Relaxed structures: Sn2Si4C3Ge3

Biaxial strain was applied to Sn2Si4C3Ge3 in the (010) plane. Positive strain is tensile. Indices refer to the conventional cell of the ordered crystal (Pmm2). The atoms and the rest of the lattice relaxed, so that the only stress is the imposed one.

Sn2Si4C3Ge3 (Pmm2), relaxed in PBEsol (GPAW):
{"group": "Pmm2", "cell": {"a": 3.627, "b": 11.153, "c": 5.085}, "sites": [["C", "1a", 0, 0, 0.2703], ["C", "2h", 0.5, 0.1378, 0.7031], ["Ge", "1d", 0.5, 0.5, 0.754], ["Ge", "2g", 0, 0.3213, 0.2693], ["Si", "1b", 0, 0.5, 0.0426], ["Si", "1c", 0.5, 0, 0.472], ["Si", "2h", 0.5, 0.2947, 0.5474], ["Sn", "2g", 0, 0.1417, 0.9607]]}

Sn2Si4C3Ge3 (Pmm2), -2% biaxial strain in the (010) plane, relaxed in r2SCAN (VASP):
{"group": "Pmm2", "cell": {"a": 3.578, "b": 11.21, "c": 5.015}, "sites": [["C", "1a", 0, 0, 0.2707], ["C", "2h", 0.5, 0.1384, 0.7007], ["Ge", "1d", 0.5, 0.5, 0.7546], ["Ge", "2g", 0, 0.3222, 0.2678], ["Si", "1b", 0, 0.5, 0.0447], ["Si", "1c", 0.5, 0, 0.4731], ["Si", "2h", 0.5, 0.2952, 0.5471], ["Sn", "2g", 0, 0.1421, 0.9629]]}

Sn2Si4C3Ge3 (Pmm2), -2% biaxial strain in the (010) plane, relaxed in PBEsol (GPAW):
{"group": "Pmm2", "cell": {"a": 3.555, "b": 11.318, "c": 4.984}, "sites": [["C", "1a", 0, 0, 0.2707], ["C", "2h", 0.5, 0.1364, 0.7013], ["Ge", "1d", 0.5, 0.5, 0.7452], ["Ge", "2g", 0, 0.321, 0.2651], ["Si", "1b", 0, 0.5, 0.0471], ["Si", "1c", 0.5, 0, 0.4713], ["Si", "2h", 0.5, 0.293, 0.5534], ["Sn", "2g", 0, 0.1405, 0.963]]}

Sn2Si4C3Ge3 (Pmm2), -1% biaxial strain in the (010) plane, relaxed in r2SCAN (VASP):
{"group": "Pmm2", "cell": {"a": 3.615, "b": 11.135, "c": 5.066}, "sites": [["C", "1a", 0, 0, 0.2703], ["C", "2h", 0.5, 0.139, 0.7014], ["Ge", "1d", 0.5, 0.5, 0.7587], ["Ge", "2g", 0, 0.3223, 0.2699], ["Si", "1b", 0, 0.5, 0.0426], ["Si", "1c", 0.5, 0, 0.4735], ["Si", "2h", 0.5, 0.296, 0.5444], ["Sn", "2g", 0, 0.1427, 0.9617]]}

Sn2Si4C3Ge3 (Pmm2), -1% biaxial strain in the (010) plane, relaxed in PBEsol (GPAW):
{"group": "Pmm2", "cell": {"a": 3.592, "b": 11.222, "c": 5.035}, "sites": [["C", "1a", 0, 0, 0.2706], ["C", "2h", 0.5, 0.1372, 0.7025], ["Ge", "1d", 0.5, 0.5, 0.7504], ["Ge", "2g", 0, 0.3211, 0.2674], ["Si", "1b", 0, 0.5, 0.0444], ["Si", "1c", 0.5, 0, 0.4716], ["Si", "2h", 0.5, 0.294, 0.55], ["Sn", "2g", 0, 0.1411, 0.9616]]}

Sn2Si4C3Ge3 (Pmm2), +1% biaxial strain in the (010) plane, relaxed in r2SCAN (VASP):
{"group": "Pmm2", "cell": {"a": 3.688, "b": 11.012, "c": 5.168}, "sites": [["C", "1a", 0, 0, 0.2695], ["C", "2h", 0.5, 0.1403, 0.7025], ["Ge", "1d", 0.5, 0.5, 0.7646], ["Ge", "2g", 0, 0.3224, 0.2733], ["Si", "1b", 0, 0.5, 0.0392], ["Si", "1c", 0.5, 0, 0.475], ["Si", "2h", 0.5, 0.2973, 0.5402], ["Sn", "2g", 0, 0.1435, 0.96]]}

Sn2Si4C3Ge3 (Pmm2), +1% biaxial strain in the (010) plane, relaxed in PBEsol (GPAW):
{"group": "Pmm2", "cell": {"a": 3.664, "b": 11.08, "c": 5.137}, "sites": [["C", "1a", 0, 0, 0.2697], ["C", "2h", 0.5, 0.1384, 0.7041], ["Ge", "1d", 0.5, 0.5, 0.7576], ["Ge", "2g", 0, 0.3211, 0.271], ["Si", "1b", 0, 0.5, 0.0409], ["Si", "1c", 0.5, 0, 0.4725], ["Si", "2h", 0.5, 0.2954, 0.5452], ["Sn", "2g", 0, 0.1421, 0.9594]]}

Sn2Si4C3Ge3 (Pmm2), +2% biaxial strain in the (010) plane, relaxed in r2SCAN (VASP):
{"group": "Pmm2", "cell": {"a": 3.724, "b": 10.966, "c": 5.219}, "sites": [["C", "1a", 0, 0, 0.2686], ["C", "2h", 0.5, 0.1408, 0.7026], ["Ge", "1d", 0.5, 0.5, 0.7666], ["Ge", "2g", 0, 0.3225, 0.2748], ["Si", "1b", 0, 0.5, 0.0378], ["Si", "1c", 0.5, 0, 0.4758], ["Si", "2h", 0.5, 0.2979, 0.5387], ["Sn", "2g", 0, 0.144, 0.9594]]}

Sn2Si4C3Ge3 (Pmm2), +2% biaxial strain in the (010) plane, relaxed in PBEsol (GPAW):
{"group": "Pmm2", "cell": {"a": 3.7, "b": 11.012, "c": 5.188}, "sites": [["C", "1a", 0, 0, 0.2693], ["C", "2h", 0.5, 0.1391, 0.7045], ["Ge", "1d", 0.5, 0.5, 0.7612], ["Ge", "2g", 0, 0.3212, 0.2728], ["Si", "1b", 0, 0.5, 0.0392], ["Si", "1c", 0.5, 0, 0.4732], ["Si", "2h", 0.5, 0.2961, 0.5428], ["Sn", "2g", 0, 0.1426, 0.9585]]}

Sn2Si4C3Ge3 (Pmm2), +2% biaxial strain in the (010) plane, other dimensions held, relaxed in r2SCAN (VASP):
{"group": "Pmm2", "cell": {"a": 3.724, "b": 11.069, "c": 5.219}, "sites": [["C", "1a", 0, 0, 0.268], ["C", "2h", 0.5, 0.1405, 0.702], ["Ge", "1d", 0.5, 0.5, 0.7667], ["Ge", "2g", 0, 0.3224, 0.274], ["Si", "1b", 0, 0.5, 0.0392], ["Si", "1c", 0.5, 0, 0.476], ["Si", "2h", 0.5, 0.2972, 0.5391], ["Sn", "2g", 0, 0.1437, 0.9599]]}

Sn2Si4C3Ge3 (Pmm2), +2% biaxial strain in the (010) plane, other dimensions held, relaxed in PBEsol (GPAW):
{"group": "Pmm2", "cell": {"a": 3.7, "b": 11.15, "c": 5.188}, "sites": [["C", "1a", 0, 0, 0.2684], ["C", "2h", 0.5, 0.1386, 0.7035], ["Ge", "1d", 0.5, 0.5, 0.7607], ["Ge", "2g", 0, 0.321, 0.2717], ["Si", "1b", 0, 0.5, 0.0412], ["Si", "1c", 0.5, 0, 0.4734], ["Si", "2h", 0.5, 0.2952, 0.5436], ["Sn", "2g", 0, 0.1421, 0.9593]]}
